Relaxed structures: GaAlAsSb

One point defect at a time was put into GaAlAsSb: Al vacancy (next to 4 Sb); Ga vacancy; As-on-Ga antisite. The perfect cell has 32 atoms. Its lattice was held, and the atoms relaxed.

GaAlAsSb (P-4m2), relaxed in r2SCAN+D3(BJ)-ATM:
{"group": "P-4m2", "cell": {"a": 4.174, "c": 11.743}, "sites": [["Al", "1b", 0.5, 0.5, 0], ["Al", "1c", 0.5, 0.5, 0.5], ["As", "2g", 0, 0.5, 0.1142], ["Ga", "2e", 0, 0, 0.2307], ["Sb", "2g", 0, 0.5, 0.6355]]}

A neutral Al vacancy (next to 4 Sb) in GaAlAsSb (P-4m2), 32-atom cell, relaxed in r2SCAN:
{"group": "I-4m2", "cell": {"a": 8.38, "c": 23.582}, "sites": [["Al", "2a", 0, 0, 0], ["Al", "2b", 0, 0, 0.5], ["Al", "2d", 0, 0.5, 0.75], ["Al", "4e", 0, 0, 0.2457], ["Al", "4f", 0, 0.5, 0.5016], ["As", "8i", 0, 0.2477, 0.941], ["As", "8i", 0, 0.2509, 0.4432], ["Ga", "16j", 0.2409, 0.2523, 0.117], ["Sb", "8i", 0, 0.2463, 0.6824], ["Sb", "8i", 0, 0.2817, 0.1891]]}

A neutral Al vacancy (next to 4 Sb) in GaAlAsSb (P-4m2), 32-atom cell, relaxed in PBEsol:
{"group": "I-4m2", "cell": {"a": 8.363, "c": 23.506}, "sites": [["Al", "2a", 0, 0, 0], ["Al", "2b", 0, 0, 0.5], ["Al", "2d", 0, 0.5, 0.75], ["Al", "4e", 0, 0, 0.2437], ["Al", "4f", 0, 0.5, 0.5027], ["As", "8i", 0, 0.2463, 0.9396], ["As", "8i", 0, 0.252, 0.443], ["Ga", "16j", 0.2383, 0.2534, 0.118], ["Sb", "8i", 0, 0.2441, 0.6829], ["Sb", "8i", 0, 0.2902, 0.1926]]}

A neutral Al vacancy (next to 4 Sb) in GaAlAsSb (P-4m2), 32-atom cell, relaxed in r2SCAN+D3(BJ)-ATM:
{"group": "I-4m2", "cell": {"a": 8.349, "c": 23.485}, "sites": [["Al", "2a", 0, 0, 0], ["Al", "2b", 0, 0, 0.5], ["Al", "2d", 0, 0.5, 0.75], ["Al", "4e", 0, 0, 0.2452], ["Al", "4f", 0, 0.5, 0.5019], ["As", "8i", 0, 0.2474, 0.9407], ["As", "8i", 0, 0.2511, 0.4433], ["Ga", "16j", 0.2403, 0.2525, 0.117], ["Sb", "8i", 0, 0.2457, 0.6824], ["Sb", "8i", 0, 0.2841, 0.1897]]}

A neutral Ga vacancy in GaAlAsSb (P-4m2), 32-atom cell, relaxed in r2SCAN:
{"group": "Imm2", "cell": {"a": 8.38, "b": 8.38, "c": 23.582}, "sites": [["Al", "8e", 0.2436, 0.251, 0.4972], ["Al", "8e", 0.2477, 0.2604, 0.2526], ["As", "4c", 0.248, 0.5, 0.5566], ["As", "4c", 0.249, 0, 0.5558], ["As", "4d", 0, 0.2488, 0.9425], ["As", "4d", 0, 0.2556, 0.4373], ["Ga", "2a", 0, 0, 0.114], ["Ga", "2a", 0, 0, 0.3877], ["Ga", "2a", 0, 0, 0.6143], ["Ga", "2a", 0, 0, 0.882], ["Ga", "2b", 0, 0.5, 0.1137], ["Ga", "2b", 0, 0.5, 0.6167], ["Ga", "2b", 0, 0.5, 0.8851], ["Sb", "4c", 0.2184, 0.5, 0.3264], ["Sb", "4c", 0.248, 0, 0.3164], ["Sb", "4d", 0, 0.2462, 0.684], ["Sb", "4d", 0, 0.2503, 0.1824]]}

A neutral Ga vacancy in GaAlAsSb (P-4m2), 32-atom cell, relaxed in PBEsol:
{"group": "Imm2", "cell": {"a": 8.363, "b": 8.363, "c": 23.506}, "sites": [["Al", "8e", 0.2415, 0.2484, 0.4965], ["Al", "8e", 0.2468, 0.2358, 0.2534], ["As", "4c", 0.2472, 0, 0.5569], ["As", "4c", 0.2481, 0.5, 0.5551], ["As", "4d", 0, 0.2359, 0.4345], ["As", "4d", 0, 0.252, 0.9421], ["Ga", "2a", 0, 0, 0.1128], ["Ga", "2a", 0, 0, 0.6177], ["Ga", "2a", 0, 0, 0.8851], ["Ga", "2b", 0, 0.5, 0.1138], ["Ga", "2b", 0, 0.5, 0.3897], ["Ga", "2b", 0, 0.5, 0.6141], ["Ga", "2b", 0, 0.5, 0.8809], ["Sb", "4c", 0.208, 0, 0.3293], ["Sb", "4c", 0.2462, 0.5, 0.3161], ["Sb", "4d", 0, 0.249, 0.1823], ["Sb", "4d", 0, 0.2551, 0.6848]]}

A neutral Ga vacancy in GaAlAsSb (P-4m2), 32-atom cell, relaxed in r2SCAN+D3(BJ)-ATM:
{"group": "Imm2", "cell": {"a": 8.349, "b": 8.349, "c": 23.485}, "sites": [["Al", "8e", 0.2431, 0.2514, 0.497], ["Al", "8e", 0.2475, 0.2613, 0.2528], ["As", "4c", 0.2477, 0.5, 0.5567], ["As", "4c", 0.2487, 0, 0.5555], ["As", "4d", 0, 0.2485, 0.9424], ["As", "4d", 0, 0.2578, 0.4366], ["Ga", "2a", 0, 0, 0.1139], ["Ga", "2a", 0, 0, 0.3882], ["Ga", "2a", 0, 0, 0.6142], ["Ga", "2a", 0, 0, 0.8817], ["Ga", "2b", 0, 0.5, 0.1133], ["Ga", "2b", 0, 0.5, 0.617], ["Ga", "2b", 0, 0.5, 0.8852], ["Sb", "4c", 0.2156, 0.5, 0.3272], ["Sb", "4c", 0.2477, 0, 0.3164], ["Sb", "4d", 0, 0.2458, 0.6842], ["Sb", "4d", 0, 0.2505, 0.1823]]}

A neutral As-on-Ga antisite in GaAlAsSb (P-4m2), 32-atom cell, relaxed in r2SCAN:
32
Lattice="0 8.3805 0 -8.3805 0 0 4.1902 4.1902 11.7909" pbc="T T T"
Al -6.31 2.085 0.015
Al -2.07 2.085 0.015
Al -6.31 6.296 0.015
Al -2.07 6.296 0.015
As -4.19 2.091 1.32
As -4.19 6.29 1.32
As 0 2.072 1.386
As 0 6.308 1.386
Ga -4.19 4.19 2.676
Ga 0 4.19 2.72
Ga -4.19 8.38 2.7
Ga 0 8.38 2.767
Sb -6.268 4.19 4.269
Sb -2.112 4.19 4.269
Sb -6.266 8.38 4.305
Sb -2.114 8.38 4.305
Al -6.254 2.106 5.873
Al -2.126 2.106 5.873
Al -6.254 6.274 5.873
Al -2.126 6.274 5.873
Sb 0 6.22 7.417
Sb 0 10.541 7.417
Sb -4.19 6.283 7.501
Sb -4.19 10.478 7.501
Ga -4.19 4.19 9.07
Ga 0 4.19 9.098
Ga -4.19 8.38 9.066
As 0 8.38 9.101
As -2.104 4.19 10.448
As 2.104 4.19 10.448
As -2.23 8.38 10.515
As 2.23 8.38 10.515

A neutral As-on-Ga antisite in GaAlAsSb (P-4m2), 32-atom cell, relaxed in PBEsol:
32
Lattice="0 8.3632 0 -8.3632 0 0 4.1816 4.1816 11.7532" pbc="T T T"
Al -6.295 2.08 0.015
Al -2.068 2.08 0.015
Al -6.295 6.283 0.015
Al -2.068 6.283 0.015
As -4.182 2.086 1.32
As -4.182 6.277 1.32
As 0 2.07 1.382
As 0 6.293 1.382
Ga -4.182 4.182 2.667
Ga 0 4.182 2.709
Ga -4.182 8.363 2.692
Ga 0 8.363 2.758
Sb -6.257 4.182 4.253
Sb -2.106 4.182 4.253
Sb -6.253 8.363 4.291
Sb -2.11 8.363 4.291
Al -6.241 2.103 5.855
Al -2.122 2.103 5.855
Al -6.241 6.26 5.855
Al -2.122 6.26 5.855
Sb 0 6.205 7.398
Sb 0 10.522 7.398
Sb -4.182 6.268 7.479
Sb -4.182 10.458 7.479
Ga -4.182 4.182 9.045
Ga -4.182 8.363 9.033
Ga 0 4.182 9.074
As 0 8.363 9.07
As -2.1 4.182 10.414
As 2.1 4.182 10.414
As -2.213 8.363 10.473
As 2.213 8.363 10.473

A neutral As-on-Ga antisite in GaAlAsSb (P-4m2), 32-atom cell, relaxed in r2SCAN+D3(BJ)-ATM:
32
Lattice="0 8.3485 0 -8.3485 0 0 4.1743 4.1743 11.7427" pbc="T T T"
Al -6.286 2.076 0.015
Al -2.062 2.076 0.015
Al -6.286 6.272 0.015
Al -2.062 6.272 0.015
As -4.174 2.083 1.313
As -4.174 6.266 1.313
As 0 2.064 1.38
As 0 6.285 1.38
Ga -4.174 4.174 2.662
Ga 0 4.174 2.706
Ga -4.174 8.349 2.686
Ga 0 8.349 2.756
Sb -6.245 4.174 4.25
Sb -2.104 4.174 4.25
Sb -6.242 8.349 4.287
Sb -2.107 8.349 4.287
Al -6.23 2.098 5.849
Al -2.118 2.098 5.849
Al -6.23 6.25 5.849
Al -2.118 6.25 5.849
Sb 0 6.196 7.389
Sb 0 10.501 7.389
Sb -4.174 6.258 7.471
Sb -4.174 10.439 7.471
Ga -4.174 4.174 9.036
Ga -4.174 8.349 9.028
Ga 0 4.174 9.063
As 0 8.349 9.068
As -2.096 4.174 10.406
As 2.096 4.174 10.406
As -2.222 8.349 10.473
As 2.222 8.349 10.473
